Relaxed structures: Ti5Sn2

In Ti5Sn2, one Ti atom in 20 (site 1 of 3) was replaced by Sc, V or Nb. All runs used one cell of 28 atoms, in which the atoms and the lattice relaxed.

Ti5Sn2 (C2/m), relaxed in r2SCAN:
{"group": "C2/m", "cell": {"a": 9.732, "b": 3.805, "c": 6.886, "beta": 96.1}, "sites": [["Sn", "4i", 0.0779, 0.5, 0.7229], ["Ti", "2a", 0, 0, 0], ["Ti", "4i", 0.1448, 0, 0.4239], ["Ti", "4i", 0.2102, 0.5, 0.1364]]}

Ti5Sn2 (C2/m), relaxed in PBEsol:
{"group": "C2/m", "cell": {"a": 9.652, "b": 3.744, "c": 6.86, "beta": 95.98}, "sites": [["Sn", "4i", 0.0785, 0.5, 0.7218], ["Ti", "2a", 0, 0, 0], ["Ti", "4i", 0.1448, 0, 0.4224], ["Ti", "4i", 0.2087, 0.5, 0.1349]]}

Ti5Sn2 (C2/m), relaxed in r2SCAN+D3(BJ):
{"group": "C2/m", "cell": {"a": 9.671, "b": 3.772, "c": 6.849, "beta": 96.1}, "sites": [["Sn", "4i", 0.0779, 0.5, 0.7224], ["Ti", "2a", 0, 0, 0], ["Ti", "4i", 0.1448, 0, 0.4237], ["Ti", "4i", 0.21, 0.5, 0.1363]]}

Ti5Sn2 (C2/m), relaxed in HSE06:
{"group": "C2/m", "cell": {"a": 9.71, "b": 3.814, "c": 6.82, "beta": 96.11}, "sites": [["Sn", "4i", 0.0768, 0.5, 0.723], ["Ti", "2a", 0, 0, 0], ["Ti", "4i", 0.1455, 0, 0.4245], ["Ti", "4i", 0.2117, 0.5, 0.1371]]}

Ti5Sn2 (C2/m), relaxed in HISS:
{"group": "C2/m", "cell": {"a": 9.681, "b": 3.821, "c": 6.772, "beta": 96.12}, "sites": [["Sn", "4i", 0.0764, 0.5, 0.7227], ["Ti", "2a", 0, 0, 0], ["Ti", "4i", 0.1457, 0, 0.4247], ["Ti", "4i", 0.2126, 0.5, 0.1377]]}

Sc substituting for Ti (site 1 of 3) in Ti5Sn2 (C2/m), 1 in 20, relaxed in r2SCAN:
{"group": "C2/m", "cell": {"a": 13.762, "b": 7.662, "c": 9.782, "beta": 95.97}, "sites": [["Sc", "2a", 0, 0, 0], ["Sn", "4i", 0.1387, 0, 0.4222], ["Sn", "4i", 0.1398, 0.5, 0.4254], ["Sn", "8j", 0.1393, 0.2531, 0.9209], ["Ti", "2b", 0, 0.5, 0], ["Ti", "4h", 0, 0.2499, 0.5], ["Ti", "4i", 0.0674, 0.5, 0.708], ["Ti", "4i", 0.068, 0, 0.7073], ["Ti", "4i", 0.2129, 0, 0.1478], ["Ti", "4i", 0.2134, 0.5, 0.1459], ["Ti", "8j", 0.07, 0.2548, 0.2166], ["Ti", "8j", 0.2115, 0.2495, 0.6446]]}

Sc substituting for Ti (site 1 of 3) in Ti5Sn2 (C2/m), 1 in 20, relaxed in PBEsol:
{"group": "C2/m", "cell": {"a": 13.688, "b": 7.559, "c": 9.692, "beta": 95.86}, "sites": [["Sc", "2a", 0, 0, 0], ["Sn", "4i", 0.1393, 0, 0.4218], ["Sn", "4i", 0.1405, 0.5, 0.4247], ["Sn", "8j", 0.1398, 0.2536, 0.9206], ["Ti", "2b", 0, 0.5, 0], ["Ti", "4h", 0, 0.2498, 0.5], ["Ti", "4i", 0.0668, 0.5, 0.7064], ["Ti", "4i", 0.0673, 0, 0.7064], ["Ti", "4i", 0.2118, 0, 0.1475], ["Ti", "4i", 0.2132, 0.5, 0.1459], ["Ti", "8j", 0.0692, 0.2554, 0.2155], ["Ti", "8j", 0.2107, 0.2498, 0.6447]]}

Sc substituting for Ti (site 1 of 3) in Ti5Sn2 (C2/m), 1 in 20, relaxed in r2SCAN+D3(BJ):
{"group": "C2/m", "cell": {"a": 13.686, "b": 7.602, "c": 9.717, "beta": 95.99}, "sites": [["Sc", "2a", 0, 0, 0], ["Sn", "4i", 0.1389, 0, 0.4222], ["Sn", "4i", 0.14, 0.5, 0.4252], ["Sn", "8j", 0.1396, 0.2531, 0.921], ["Ti", "2b", 0, 0.5, 0], ["Ti", "4h", 0, 0.25, 0.5], ["Ti", "4i", 0.0674, 0.5, 0.7079], ["Ti", "4i", 0.068, 0, 0.7073], ["Ti", "4i", 0.2127, 0, 0.1475], ["Ti", "4i", 0.2133, 0.5, 0.1458], ["Ti", "8j", 0.0698, 0.2547, 0.2161], ["Ti", "8j", 0.2114, 0.2496, 0.6446]]}

Sc substituting for Ti (site 1 of 3) in Ti5Sn2 (C2/m), 1 in 20, relaxed in HSE06:
{"group": "C2/m", "cell": {"a": 13.665, "b": 7.664, "c": 9.766, "beta": 95.98}, "sites": [["Sc", "2a", 0, 0, 0], ["Sn", "4i", 0.1386, 0, 0.4233], ["Sn", "4i", 0.1398, 0.5, 0.4267], ["Sn", "8j", 0.1395, 0.2528, 0.9214], ["Ti", "2b", 0, 0.5, 0], ["Ti", "4h", 0, 0.25, 0.5], ["Ti", "4i", 0.0675, 0.5, 0.7097], ["Ti", "4i", 0.0679, 0, 0.7079], ["Ti", "4i", 0.2132, 0.5, 0.1461], ["Ti", "4i", 0.2133, 0, 0.1486], ["Ti", "8j", 0.0705, 0.2546, 0.2185], ["Ti", "8j", 0.212, 0.2492, 0.6451]]}

Sc substituting for Ti (site 1 of 3) in Ti5Sn2 (C2/m), 1 in 20, relaxed in HISS:
{"group": "C2/m", "cell": {"a": 13.586, "b": 7.661, "c": 9.747, "beta": 95.93}, "sites": [["Sc", "2a", 0, 0, 0], ["Sn", "4i", 0.1386, 0, 0.4237], ["Sn", "4i", 0.14, 0.5, 0.4269], ["Sn", "8j", 0.1399, 0.2528, 0.9217], ["Ti", "2b", 0, 0.5, 0], ["Ti", "4h", 0, 0.2503, 0.5], ["Ti", "4i", 0.0676, 0.5, 0.7108], ["Ti", "4i", 0.0684, 0, 0.7085], ["Ti", "4i", 0.213, 0.5, 0.1465], ["Ti", "4i", 0.2136, 0, 0.1491], ["Ti", "8j", 0.0707, 0.2541, 0.2191], ["Ti", "8j", 0.2119, 0.2493, 0.6453]]}

V substituting for Ti (site 1 of 3) in Ti5Sn2 (C2/m), 1 in 20, spin-polarized, relaxed in r2SCAN:
{"group": "C2/m", "cell": {"a": 14.082, "b": 7.422, "c": 9.764, "beta": 96.43}, "sites": [["Sn", "4i", 0.1367, 0, 0.4233], ["Sn", "4i", 0.1392, 0.5, 0.418], ["Sn", "8j", 0.1382, 0.2478, 0.9212], ["Ti", "2b", 0, 0.5, 0], ["Ti", "4h", 0, 0.2576, 0.5], ["Ti", "4i", 0.0687, 0, 0.7082], ["Ti", "4i", 0.0698, 0.5, 0.7066], ["Ti", "4i", 0.2113, 0, 0.1428], ["Ti", "4i", 0.2121, 0.5, 0.1436], ["Ti", "8j", 0.0683, 0.2468, 0.2043], ["Ti", "8j", 0.2134, 0.251, 0.6442], ["V", "2a", 0, 0, 0]]}

V substituting for Ti (site 1 of 3) in Ti5Sn2 (C2/m), 1 in 20, spin-polarized, relaxed in PBEsol:
{"group": "C2/m", "cell": {"a": 13.833, "b": 7.383, "c": 9.639, "beta": 96.17}, "sites": [["Sn", "4i", 0.1373, 0.5, 0.4183], ["Sn", "4i", 0.1391, 0, 0.4206], ["Sn", "8j", 0.1384, 0.2439, 0.9216], ["Ti", "2b", 0, 0.5, 0], ["Ti", "4h", 0, 0.2502, 0.5], ["Ti", "4i", 0.068, 0, 0.7056], ["Ti", "4i", 0.0684, 0.5, 0.7121], ["Ti", "4i", 0.2083, 0.5, 0.1429], ["Ti", "4i", 0.2139, 0, 0.1437], ["Ti", "8j", 0.0662, 0.243, 0.2019], ["Ti", "8j", 0.2119, 0.2492, 0.6446], ["V", "2a", 0, 0, 0]]}

V substituting for Ti (site 1 of 3) in Ti5Sn2 (C2/m), 1 in 20, spin-polarized, relaxed in r2SCAN+D3(BJ):
{"group": "C2/m", "cell": {"a": 13.986, "b": 7.371, "c": 9.697, "beta": 96.42}, "sites": [["Sn", "4i", 0.1371, 0, 0.423], ["Sn", "4i", 0.1393, 0.5, 0.4182], ["Sn", "8j", 0.1384, 0.2477, 0.9212], ["Ti", "2b", 0, 0.5, 0], ["Ti", "4h", 0, 0.257, 0.5], ["Ti", "4i", 0.0687, 0, 0.7078], ["Ti", "4i", 0.0694, 0.5, 0.7067], ["Ti", "4i", 0.2116, 0, 0.1426], ["Ti", "4i", 0.2118, 0.5, 0.1435], ["Ti", "8j", 0.0682, 0.2466, 0.2042], ["Ti", "8j", 0.2133, 0.2509, 0.6442], ["V", "2a", 0, 0, 0]]}

V substituting for Ti (site 1 of 3) in Ti5Sn2 (C2/m), 1 in 20, spin-polarized, relaxed in HSE06 (doubtful):
{"group": "C2/m", "cell": {"a": 14.074, "b": 7.403, "c": 9.766, "beta": 96.52}, "sites": [["Sn", "4i", 0.1369, 0, 0.4263], ["Sn", "4i", 0.1401, 0.5, 0.4179], ["Sn", "8j", 0.1386, 0.2492, 0.9215], ["Ti", "2b", 0, 0.5, 0], ["Ti", "4h", 0, 0.261, 0.5], ["Ti", "4i", 0.0695, 0, 0.7092], ["Ti", "4i", 0.07, 0.5, 0.7045], ["Ti", "4i", 0.2104, 0, 0.1434], ["Ti", "4i", 0.2128, 0.5, 0.1452], ["Ti", "8j", 0.0691, 0.246, 0.2051], ["Ti", "8j", 0.214, 0.2516, 0.6445], ["V", "2a", 0, 0, 0]]}

V substituting for Ti (site 1 of 3) in Ti5Sn2 (C2/m), 1 in 20, spin-polarized, relaxed in HISS (doubtful):
{"group": "C2/m", "cell": {"a": 13.846, "b": 7.623, "c": 9.704, "beta": 95.24}, "sites": [["Sn", "4i", 0.1399, 0, 0.4259], ["Sn", "4i", 0.1401, 0.5, 0.4213], ["Sn", "8j", 0.1402, 0.2467, 0.9244], ["Ti", "2b", 0, 0.5, 0], ["Ti", "4h", 0, 0.2539, 0.5], ["Ti", "4i", 0.0702, 0, 0.7119], ["Ti", "4i", 0.0735, 0.5, 0.7152], ["Ti", "4i", 0.2096, 0, 0.1441], ["Ti", "4i", 0.2112, 0.5, 0.1484], ["Ti", "8j", 0.0682, 0.2452, 0.2112], ["Ti", "8j", 0.2131, 0.2476, 0.646], ["V", "2a", 0, 0, 0]]}

Nb substituting for Ti (site 1 of 3) in Ti5Sn2 (C2/m), 1 in 20, relaxed in r2SCAN:
{"group": "C2/m", "cell": {"a": 13.873, "b": 7.568, "c": 9.74, "beta": 96.42}, "sites": [["Nb", "2a", 0, 0, 0], ["Sn", "4i", 0.1375, 0, 0.4215], ["Sn", "4i", 0.1379, 0.5, 0.421], ["Sn", "8j", 0.14, 0.2531, 0.9207], ["Ti", "2b", 0, 0.5, 0], ["Ti", "4h", 0, 0.2506, 0.5], ["Ti", "4i", 0.0687, 0.5, 0.7094], ["Ti", "4i", 0.0697, 0, 0.7107], ["Ti", "4i", 0.211, 0, 0.1443], ["Ti", "4i", 0.2116, 0.5, 0.1449], ["Ti", "8j", 0.0678, 0.2495, 0.2071], ["Ti", "8j", 0.2127, 0.2501, 0.644]]}

Nb substituting for Ti (site 1 of 3) in Ti5Sn2 (C2/m), 1 in 20, relaxed in PBEsol:
{"group": "C2/m", "cell": {"a": 13.849, "b": 7.431, "c": 9.662, "beta": 96.35}, "sites": [["Nb", "2a", 0, 0, 0], ["Sn", "4i", 0.138, 0, 0.4205], ["Sn", "4i", 0.1384, 0.5, 0.4203], ["Sn", "8j", 0.1405, 0.2533, 0.9198], ["Ti", "2b", 0, 0.5, 0], ["Ti", "4h", 0, 0.2502, 0.5], ["Ti", "4i", 0.0678, 0.5, 0.7069], ["Ti", "4i", 0.0693, 0, 0.7088], ["Ti", "4i", 0.2104, 0, 0.1438], ["Ti", "4i", 0.2111, 0.5, 0.1451], ["Ti", "8j", 0.067, 0.2492, 0.2048], ["Ti", "8j", 0.2121, 0.25, 0.6438]]}

Nb substituting for Ti (site 1 of 3) in Ti5Sn2 (C2/m), 1 in 20, relaxed in r2SCAN+D3(BJ):
{"group": "C2/m", "cell": {"a": 13.803, "b": 7.501, "c": 9.68, "beta": 96.43}, "sites": [["Nb", "2a", 0, 0, 0], ["Sn", "4i", 0.1378, 0, 0.4214], ["Sn", "4i", 0.1382, 0.5, 0.4211], ["Sn", "8j", 0.1403, 0.2533, 0.9206], ["Ti", "2b", 0, 0.5, 0], ["Ti", "4h", 0, 0.2505, 0.5], ["Ti", "4i", 0.0686, 0.5, 0.7087], ["Ti", "4i", 0.0697, 0, 0.7103], ["Ti", "4i", 0.2109, 0, 0.1442], ["Ti", "4i", 0.2117, 0.5, 0.1449], ["Ti", "8j", 0.0678, 0.2497, 0.2069], ["Ti", "8j", 0.2126, 0.2501, 0.6439]]}

Nb substituting for Ti (site 1 of 3) in Ti5Sn2 (C2/m), 1 in 20, relaxed in HSE06:
{"group": "C2/m", "cell": {"a": 13.737, "b": 7.596, "c": 9.712, "beta": 96.55}, "sites": [["Nb", "2a", 0, 0, 0], ["Sn", "4i", 0.1375, 0, 0.4228], ["Sn", "4i", 0.1378, 0.5, 0.4219], ["Sn", "8j", 0.1399, 0.2528, 0.9218], ["Ti", "2b", 0, 0.5, 0], ["Ti", "4h", 0, 0.2508, 0.5], ["Ti", "4i", 0.0696, 0.5, 0.7118], ["Ti", "4i", 0.0701, 0, 0.712], ["Ti", "4i", 0.2115, 0, 0.1454], ["Ti", "4i", 0.212, 0.5, 0.1455], ["Ti", "8j", 0.0686, 0.2498, 0.2093], ["Ti", "8j", 0.2132, 0.2502, 0.6449]]}

Nb substituting for Ti (site 1 of 3) in Ti5Sn2 (C2/m), 1 in 20, relaxed in HISS:
{"group": "C2/m", "cell": {"a": 13.618, "b": 7.618, "c": 9.689, "beta": 96.44}, "sites": [["Nb", "2a", 0, 0, 0], ["Sn", "4i", 0.1381, 0, 0.4236], ["Sn", "4i", 0.1382, 0.5, 0.4227], ["Sn", "8j", 0.1397, 0.2527, 0.9221], ["Ti", "2b", 0, 0.5, 0], ["Ti", "4h", 0, 0.2504, 0.5], ["Ti", "4i", 0.0695, 0.5, 0.7122], ["Ti", "4i", 0.0697, 0, 0.7117], ["Ti", "4i", 0.2121, 0, 0.146], ["Ti", "4i", 0.2125, 0.5, 0.1455], ["Ti", "8j", 0.0691, 0.2499, 0.2114], ["Ti", "8j", 0.2129, 0.2502, 0.6451]]}
